Relaxed structures: LaOs4P12

In LaOs4P12, one P atom in 24 was replaced by As, Sb or Te. All runs used one cell of 34 atoms, in which the atoms and the lattice relaxed.

LaOs4P12 (Im-3), relaxed in PBEsol (VASP):
{"group": "Im-3", "cell": {"a": 8.072}, "sites": [["La", "2a", 0, 0, 0], ["Os", "8c", 0.25, 0.25, 0.25], ["P", "24g", 0, 0.3573, 0.1442]]}

As substituting for P in LaOs4P12 (Im-3), 1 in 24, relaxed in PBEsol (VASP):
34
Lattice="0.0034 -8.0812 0 0 0 8.11 -8.0845 0.0034 0" pbc="T T T"
P -5.167 -6.938 0
P -2.871 -6.929 0
P -5.183 -1.172 0
P -2.879 -1.17 0
La -0.003 -0.009 0
P 0.001 -5.204 1.162
P -5.207 -4.04 1.152
P -2.872 -4.04 1.155
P -8.079 -2.889 1.169
Os -6.045 -6.083 1.978
Os -2.025 -6.063 2.023
Os -6.06 -2.016 2.023
Os -2.016 -2.021 2.025
P -6.915 -8.075 2.89
P -1.156 -8.078 2.896
P -4.041 -6.926 2.885
P -4.037 -1.154 2.885
As -6.948 -5.197 4.055
P -1.238 -5.2 4.055
La -4.041 -4.008 4.055
P -1.165 -2.854 4.055
P -6.934 -2.791 4.055
P -6.915 -8.075 5.22
P -1.156 -8.078 5.214
P -4.041 -6.926 5.225
P -4.037 -1.154 5.225
Os -6.045 -6.083 6.132
Os -2.025 -6.063 6.087
Os -6.06 -2.016 6.087
Os -2.016 -2.021 6.085
P 0.001 -5.204 6.948
P -8.079 -2.889 6.941
P -5.207 -4.04 6.958
P -2.872 -4.04 6.955

Sb substituting for P in LaOs4P12 (Im-3), 1 in 24, relaxed in PBEsol (VASP):
34
Lattice="0.0059 -8.1019 0 0 0 8.1606 -8.1196 0.0059 0" pbc="T T T"
P -5.137 -7.006 0
P -2.858 -6.97 0
P -5.183 -1.193 0
P -2.874 -1.189 0
La -0.019 -0.031 0
P -0.003 -5.229 1.16
P -5.223 -4.053 1.152
P -2.883 -4.051 1.16
P -8.107 -2.896 1.176
Os -6.051 -6.129 1.923
Os -2.045 -6.085 2.022
Os -6.079 -2.016 2.027
Os -2.017 -2.029 2.038
P -6.943 -8.09 2.89
P -1.155 -8.095 2.907
P -4.061 -6.939 2.899
P -4.048 -1.156 2.897
Sb -7.013 -5.203 4.08
P -1.371 -5.21 4.08
La -4.034 -3.947 4.08
P -1.182 -2.827 4.08
P -6.966 -2.676 4.08
P -6.943 -8.09 5.271
P -1.155 -8.095 5.253
P -4.061 -6.939 5.261
P -4.048 -1.156 5.264
Os -2.045 -6.085 6.138
Os -6.079 -2.016 6.134
Os -2.017 -2.029 6.123
Os -6.051 -6.129 6.238
P -0.003 -5.229 7
P -5.223 -4.053 7.008
P -2.883 -4.051 7.001
P -8.107 -2.896 6.984

Te substituting for P in LaOs4P12 (Im-3), 1 in 24, relaxed in PBEsol (VASP):
34
Lattice="0.0088 -8.1154 0 0 0 8.161 -8.1152 0.0088 0" pbc="T T T"
P -5.165 -7 0
P -2.858 -6.973 0
P -5.196 -1.195 0
P -2.873 -1.186 0
La -8.114 -0.027 0
P -0.002 -5.247 1.146
P -5.208 -4.059 1.156
P -2.877 -4.059 1.165
P -8.106 -2.896 1.174
Os -6.047 -6.129 1.949
Os -2.034 -6.092 2.035
Os -6.075 -2.026 2.033
Os -2.019 -2.032 2.039
P -4.049 -6.948 2.905
P -4.044 -1.156 2.895
P -6.94 -0.003 2.883
P -1.16 0 2.904
Te -6.989 -5.193 4.081
P -1.389 -5.22 4.081
La -4.034 -3.926 4.081
P -1.193 -2.839 4.081
P -6.957 -2.669 4.081
P -4.049 -6.948 5.256
P -4.044 -1.156 5.266
P -6.94 -0.003 5.278
P -1.16 0 5.257
Os -2.034 -6.092 6.126
Os -6.075 -2.026 6.128
Os -2.019 -2.032 6.122
Os -6.047 -6.129 6.212
P -0.002 -5.247 7.015
P -5.208 -4.059 7.005
P -2.877 -4.059 6.996
P -8.106 -2.896 6.987
